Relaxed structures: AuSbPCl

In AuSbPCl, every Cl atom was replaced by F, Br or I. Each began in the structure of AuSbPCl, and the atoms and the lattice relaxed within its symmetry.

AuSbPBr (P3m1), held on the lattice of AuSbPCl, relaxed in PBE+D3(BJ) (VASP):
{"group": "P3m1", "cell": {"a": 3.58, "c": 17.249}, "sites": [["Au", "1a", 0, 0, 0.797], ["Au", "1b", "1/3", "2/3", 0.9905], ["Br", "1b", "1/3", "2/3", 0.1389], ["Br", "1b", "1/3", "2/3", 0.6922], ["P", "1a", 0, 0, 0.9243], ["P", "1c", "2/3", "1/3", 0.4226], ["Sb", "1b", "1/3", "2/3", 0.5101], ["Sb", "1c", "2/3", "1/3", 0.2745]]}
